Relaxed structures: Ga4C

One point defect at a time was put into Ga4C: C vacancy (4-fold site); C vacancy (2-fold site); Ga vacancy (4-fold site). The perfect cell has 30 atoms. Its lattice was held, and the atoms relaxed.

A neutral C vacancy (2-fold site) in Ga4C (R-3m), 30-atom cell, relaxed in PBE (GPAW):
{"group": "R-3m", "cell": {"a": 7.669, "c": 35.063}, "sites": [["C", "3a", 0, 0, 0], ["C", "6c", 0, 0, 0.0381], ["C", "6c", 0, 0, 0.436], ["Ga", "18h", 0.0446, 0.5223, 0.0952], ["Ga", "18h", 0.0499, 0.5249, 0.6002], ["Ga", "18h", 0.0904, 0.5452, 0.4698], ["Ga", "18h", 0.1076, 0.5538, 0.9733]]}
